Relaxed structures: Ba2FeTaO6

In Ba2FeTaO6, one Fe atom in 4 was replaced by Mn, Ni or Sn. All runs used one cell of 40 atoms, in which the atoms and the lattice relaxed.

Mn substituting for Fe in Ba2FeTaO6 (Fm-3m), 1 in 4, spin-polarized, not the ground state, relaxed in r2SCAN:
{"group": "Pm-3m", "cell": {"a": 8.112}, "sites": [["Ba", "8g", 0.2501, 0.2501, 0.2501], ["Fe", "3c", 0, 0.5, 0.5], ["Mn", "1a", 0, 0, 0], ["O", "6e", 0, 0, 0.2533], ["O", "6f", 0.2537, 0.5, 0.5], ["O", "12h", 0, 0.2462, 0.5], ["Ta", "1b", 0.5, 0.5, 0.5], ["Ta", "3d", 0, 0, 0.5]]}

Mn substituting for Fe in Ba2FeTaO6 (Fm-3m), 1 in 4, spin-polarized, not the ground state, relaxed in PBEsol:
{"group": "Pm-3m", "cell": {"a": 8.057}, "sites": [["Ba", "8g", 0.2508, 0.2508, 0.2508], ["Fe", "3c", 0, 0.5, 0.5], ["Mn", "1a", 0, 0, 0], ["O", "6e", 0, 0, 0.2492], ["O", "6f", 0.253, 0.5, 0.5], ["O", "12h", 0, 0.2461, 0.5], ["Ta", "1b", 0.5, 0.5, 0.5], ["Ta", "3d", 0, 0, 0.5]]}

Mn substituting for Fe in Ba2FeTaO6 (Fm-3m), 1 in 4, spin-polarized, not the ground state, relaxed in r2SCAN+rVV10:
{"group": "Pm-3m", "cell": {"a": 8.085}, "sites": [["Ba", "8g", 0.2501, 0.2501, 0.2501], ["Fe", "3c", 0, 0.5, 0.5], ["Mn", "1a", 0, 0, 0], ["O", "6e", 0, 0, 0.2529], ["O", "6f", 0.2534, 0.5, 0.5], ["O", "12h", 0, 0.2465, 0.5], ["Ta", "1b", 0.5, 0.5, 0.5], ["Ta", "3d", 0, 0, 0.5]]}

Ni substituting for Fe in Ba2FeTaO6 (Fm-3m), 1 in 4, spin-polarized, not the ground state, relaxed in r2SCAN (doubtful: the k-mesh, or the interpolation on it, may be too coarse):
{"group": "Pm-3m", "cell": {"a": 8.096}, "sites": [["Ba", "8g", 0.2492, 0.2492, 0.2492], ["Fe", "3c", 0, 0.5, 0.5], ["Ni", "1a", 0, 0, 0], ["O", "6e", 0, 0, 0.2528], ["O", "6f", 0.2533, 0.5, 0.5], ["O", "12h", 0, 0.2464, 0.5], ["Ta", "1b", 0.5, 0.5, 0.5], ["Ta", "3d", 0, 0, 0.5]]}

Ni substituting for Fe in Ba2FeTaO6 (Fm-3m), 1 in 4, spin-polarized, not the ground state, relaxed in PBEsol:
{"group": "Pm-3m", "cell": {"a": 8.046}, "sites": [["Ba", "8g", 0.2485, 0.2485, 0.2485], ["Fe", "3c", 0, 0.5, 0.5], ["Ni", "1a", 0, 0, 0], ["O", "6e", 0, 0, 0.2534], ["O", "6f", 0.2525, 0.5, 0.5], ["O", "12h", 0, 0.248, 0.5], ["Ta", "1b", 0.5, 0.5, 0.5], ["Ta", "3d", 0, 0, 0.5]]}

Ni substituting for Fe in Ba2FeTaO6 (Fm-3m), 1 in 4, spin-polarized, not the ground state, relaxed in r2SCAN+rVV10 (doubtful: the k-mesh, or the interpolation on it, may be too coarse):
{"group": "Pm-3m", "cell": {"a": 8.069}, "sites": [["Ba", "8g", 0.2491, 0.2491, 0.2491], ["Fe", "3c", 0, 0.5, 0.5], ["Ni", "1a", 0, 0, 0], ["O", "6e", 0, 0, 0.2523], ["O", "6f", 0.253, 0.5, 0.5], ["O", "12h", 0, 0.2467, 0.5], ["Ta", "1b", 0.5, 0.5, 0.5], ["Ta", "3d", 0, 0, 0.5]]}

Sn substituting for Fe in Ba2FeTaO6 (Fm-3m), 1 in 4, spin-polarized, not the ground state, relaxed in r2SCAN:
{"group": "Pm-3m", "cell": {"a": 8.157}, "sites": [["Ba", "8g", 0.2546, 0.2546, 0.2546], ["Fe", "3c", 0, 0.5, 0.5], ["O", "6e", 0, 0, 0.2528], ["O", "6f", 0.2551, 0.5, 0.5], ["O", "12h", 0, 0.2438, 0.5], ["Sn", "1a", 0, 0, 0], ["Ta", "1b", 0.5, 0.5, 0.5], ["Ta", "3d", 0, 0, 0.5]]}

Sn substituting for Fe in Ba2FeTaO6 (Fm-3m), 1 in 4, spin-polarized, not the ground state, relaxed in PBEsol:
{"group": "Pm-3m", "cell": {"a": 8.116}, "sites": [["Ba", "8g", 0.2551, 0.2551, 0.2551], ["Fe", "3c", 0, 0.5, 0.5], ["O", "6e", 0, 0, 0.2532], ["O", "6f", 0.2546, 0.5, 0.5], ["O", "12h", 0, 0.2447, 0.5], ["Sn", "1a", 0, 0, 0], ["Ta", "1b", 0.5, 0.5, 0.5], ["Ta", "3d", 0, 0, 0.5]]}

Sn substituting for Fe in Ba2FeTaO6 (Fm-3m), 1 in 4, spin-polarized, not the ground state, relaxed in r2SCAN+rVV10:
{"group": "Pm-3m", "cell": {"a": 8.13}, "sites": [["Ba", "8g", 0.2546, 0.2546, 0.2546], ["Fe", "3c", 0, 0.5, 0.5], ["O", "6e", 0, 0, 0.2528], ["O", "6f", 0.2548, 0.5, 0.5], ["O", "12h", 0, 0.2443, 0.5], ["Sn", "1a", 0, 0, 0], ["Ta", "1b", 0.5, 0.5, 0.5], ["Ta", "3d", 0, 0, 0.5]]}
